Relaxed structures: MnFe2Sn

One point defect at a time was put into MnFe2Sn: Sn-on-Fe antisite; Sn vacancy. The perfect cell has 32 atoms. Its lattice was held, and the atoms relaxed.

MnFe2Sn (R-3m), spin-polarized, relaxed in PBEsol (doubtful):
{"group": "R-3m", "cell": {"a": 4.165, "c": 10.16}, "sites": [["Fe", "6c", 0, 0, 0.2466], ["Mn", "3a", 0, 0, 0], ["Sn", "3b", 0, 0, 0.5]]}

A neutral Sn-on-Fe antisite in MnFe2Sn (R-3m), 32-atom cell, spin-polarized, relaxed in PBEsol (doubtful):
{"group": "R3m", "cell": {"a": 8.33, "c": 20.32}, "sites": [["Fe", "3a", 0, 0, 0.1184], ["Fe", "3a", 0, 0, 0.6231], ["Fe", "3a", 0, 0, 0.8769], ["Fe", "9b", 0.0019, 0.5009, 0.377], ["Fe", "9b", 0.1669, 0.3338, 0.4565], ["Fe", "9b", 0.1696, 0.3392, 0.2121], ["Fe", "9b", 0.171, 0.3419, 0.9583], ["Mn", "3a", 0, 0, 0.501], ["Mn", "3a", 0, 0, 0.998], ["Mn", "9b", 0.0043, 0.5022, 0.5007], ["Mn", "9b", 0.1748, 0.3496, 0.3331], ["Sn", "3a", 0, 0, 0.2361], ["Sn", "3a", 0, 0, 0.3681], ["Sn", "3a", 0, 0, 0.7509], ["Sn", "9b", 0.0138, 0.5069, 0.7541], ["Sn", "9b", 0.1687, 0.3374, 0.584]]}

A neutral Sn vacancy in MnFe2Sn (R-3m), 32-atom cell, spin-polarized, relaxed in PBEsol (doubtful):
{"group": "R3m", "cell": {"a": 8.33, "c": 20.32}, "sites": [["Fe", "3a", 0, 0, 0.1212], ["Fe", "3a", 0, 0, 0.3748], ["Fe", "3a", 0, 0, 0.6705], ["Fe", "3a", 0, 0, 0.8718], ["Fe", "9b", 0.0085, 0.5042, 0.6245], ["Fe", "9b", 0.0104, 0.5052, 0.8789], ["Fe", "9b", 0.0142, 0.5071, 0.3764], ["Fe", "9b", 0.2137, 0.1068, 0.7777], ["Mn", "3a", 0, 0, 0.5002], ["Mn", "3a", 0, 0, 0.9992], ["Mn", "9b", 0.0139, 0.507, 0.9989], ["Mn", "9b", 0.1716, 0.3432, 0.8357], ["Sn", "3a", 0, 0, 0.2514], ["Sn", "9b", 0.0131, 0.5066, 0.2476], ["Sn", "9b", 0.1717, 0.3435, 0.0869]]}
